Crystal record: Ba2SrRu3O9 (R-3m)

Ba2SrRu3O9 was modelled from BaRuO3 (R-3m) by replacing 33.3% of the Ba by Sr in an ordered pattern.

VASP relaxed the cell in r2SCAN, with PBE PAW potentials (O, Sr_sv, Ru_pv, Ba_sv_GW), a 520 eV cutoff, Gaussian smearing of 0.1 eV. A copy was also relaxed with PBEsol (VASP) and the machine-learned potential SevenNet-0.

Computing times, on virtual CPUs of a shared Intel Xeon server
Method | k-points | One run
r2SCAN (VASP) | 7×7×7 | not given
r2SCAN (GPAW) | 7×7×7 | 14 min on 8 CPUs
PBEsol (VASP) | 7×7×7 | not given
MS1 (VASP) | 7×7×7 | not given
SevenNet-0 | n/a | under 1 s on 1 CPU
One run is the wall time to compute the 15-atom cell from scratch, at fixed geometry with those k-points, plus any analysis of its bands, orbitals and charges, which differs between methods.

The density of states is a broadened average over interpolated bands, and can be 20% or more from the value at the Fermi level itself. The k-mesh alone can make changes of about 3% in the density of states, so its trend here is hardly resolved.

Trigonal, R-3m (No. 166, hexagonal axes), with a = 5.695 Å, c = 21.519 Å
O 9e (0, 1/2, 0), 18h (0.1753, 0.3506, 0.1073)
Ru 3b (0, 0, 1/2), 6c (0, 0, 0.3828)
Sr 3a (0, 0, 0)
Ba 6c (0, 0, 0.2181)

Formation energy (eV/atom): r2SCAN gives −2.040, PBEsol gives −1.925, SevenNet-0 gives −1.800
Volume per atom (Å³): r2SCAN gives 13.43, PBEsol gives 13.14, SevenNet-0 gives 14.00
Bulk modulus (GPa): SevenNet-0 gives 103
Density of states within 0.4 eV of E_F (states/eV per atom): r2SCAN gives 0.59, PBEsol gives 0.59

It has no band gap in r2SCAN, and the states at the Fermi level are mainly Ru d and O p. The hybrid HSE06 in the program VASP has no result, as it failed a test of convergence. PBEsol+DMFT in the program w2dynamics has no result, as it moved more charge than its fixed density allows.

At 0 K, SevenNet-0 finds it unstable, with imaginary vibration at the zone centre (down to 106i cm⁻¹).